Relaxed structures: Pd3Mg3Sn2

The amount of Al in Pd3Mg3Sn2 was varied, by putting it in place of one Sn atom (site 2 of 2) in cells of 32 and 16 atoms. In each cell the atoms and the lattice relaxed.

Pd3Mg3Sn2 (Pmm2), relaxed in PBE (VASP):
{"group": "Pmm2", "cell": {"a": 4.424, "b": 6.257, "c": 5.333}, "sites": [["Mg", "1c", 0.5, 0, 0.6865], ["Mg", "2h", 0.5, 0.2676, 0.1589], ["Pd", "1b", 0, 0.5, 0.3342], ["Pd", "2g", 0, 0.2476, 0.839], ["Sn", "1a", 0, 0, 0.3189], ["Sn", "1d", 0.5, 0.5, 0.6646]]}

Al substituting for Sn (site 2 of 2) in Pd3Mg3Sn2 (Pmm2), 12.5% Al, relaxed in PBE (VASP):
{"group": "Imm2", "cell": {"a": 8.819, "b": 12.425, "c": 10.642}, "sites": [["Al", "2b", 0, 0.5, 0.9189], ["Mg", "4d", 0, 0.116, 0.1724], ["Mg", "4d", 0, 0.1165, 0.6688], ["Mg", "4d", 0, 0.2495, 0.4063], ["Mg", "4d", 0, 0.2519, 0.9069], ["Mg", "4d", 0, 0.3838, 0.167], ["Mg", "4d", 0, 0.3852, 0.674], ["Pd", "4c", 0.2408, 0.5, 0.0781], ["Pd", "4c", 0.2495, 0, 0.0823], ["Pd", "8e", 0.2412, 0.3795, 0.8355], ["Pd", "8e", 0.2498, 0.3737, 0.329], ["Sn", "2a", 0, 0, 0.4184], ["Sn", "2a", 0, 0, 0.9165], ["Sn", "2b", 0, 0.5, 0.4165], ["Sn", "8e", 0.2498, 0.2516, 0.59]]}

Al substituting for Sn (site 2 of 2) in Pd3Mg3Sn2 (Pmm2), 25% Al, relaxed in PBE (VASP):
{"group": "Fmm2", "cell": {"a": 8.773, "b": 12.383, "c": 10.602}, "sites": [["Al", "4a", 0, 0, 0.6677], ["Mg", "8c", 0, 0.1148, 0.4219], ["Mg", "8c", 0, 0.1156, 0.9192], ["Mg", "8c", 0, 0.2491, 0.6564], ["Pd", "8d", 0.2404, 0, 0.8269], ["Pd", "16e", 0.2417, 0.1211, 0.5833], ["Sn", "4a", 0, 0, 0.1682], ["Sn", "8b", 0.25, 0.25, 0.3409]]}
